Tetragonal NaLiH2 from first principles

NaLiH2 was modelled from LiH (Fm-3m) by replacing 50% of the Li by Na in an ordered pattern.

PBEsol: plane-wave DFT (GPAW), gave the structure
G0W0@PBE: many-body GW (VASP), at the PBEsol geometry
PET-OMAD-S+D3(BJ): machine-learned potential, relaxed for itself
r2SCAN: meta-GGA DFT (Quantum ESPRESSO), at the PBEsol geometry

Computing times, on virtual CPUs of a shared server
Method | k-points | One run
PBEsol (GPAW) | 10×10×7 | 20 s on 1 CPU
r2SCAN (Quantum ESPRESSO) | 10×10×7 | not given
HSEsol (VASP) | 5×5×4 | not given
G0W0@PBE (VASP) | 4×4×3 | not given
PET-OMAD-S+D3(BJ) | n/a | under 1 s on 1 CPU
One run is the wall time to compute the 4-atom cell from scratch, at fixed geometry with those k-points, plus any analysis of its bands, orbitals and charges, which differs between methods.

The G0W0@PBE gap is rough, as its k-mesh is coarse.

data_NaLiH2
_symmetry_space_group_name_H-M 'P4/mmm'
_symmetry_Int_Tables_number 123
_cell_length_a 3.155
_cell_length_b 3.155
_cell_length_c 4.449
_cell_angle_alpha 90
_cell_angle_beta 90
_cell_angle_gamma 90
loop_
_atom_site_label
_atom_site_fract_x
_atom_site_fract_y
_atom_site_fract_z
H1 0 0 0.5
H2 0.5 0.5 0
Na1 0 0 0
Li1 0.5 0.5 0.5

Na has 6 H at 2.22 to 2.23 Å; Li has 6 H at 2.22 to 2.23 Å.

Property | Method and value
Band gap (eV) | PBEsol gives 3.50, G0W0@PBE gives 5.78, r2SCAN gives 4.36
Formation energy (eV/atom) | PBEsol gives −0.267, PET-OMAD-S+D3(BJ) gives −0.319
Volume per atom (Å³) | PBEsol gives 11.07, PET-OMAD-S+D3(BJ) gives 10.22
Bulk modulus (GPa) | PBEsol gives 30, PET-OMAD-S+D3(BJ) gives 30
Harmonic-mean electron mass (m_e) | PBEsol gives 0.445
Harmonic-mean hole mass (m_e) | PBEsol gives 0.67, r2SCAN gives 0.74

In PBEsol the gap is indirect; the valence edge is mainly H s; the conduction edge is mainly Li p and Na p.

At 0 K, PBEsol finds no imaginary vibration at the zone centre, though PET-OMAD-S+D3(BJ) finds it unstable, with imaginary vibration at the zone centre (down to 119i cm⁻¹).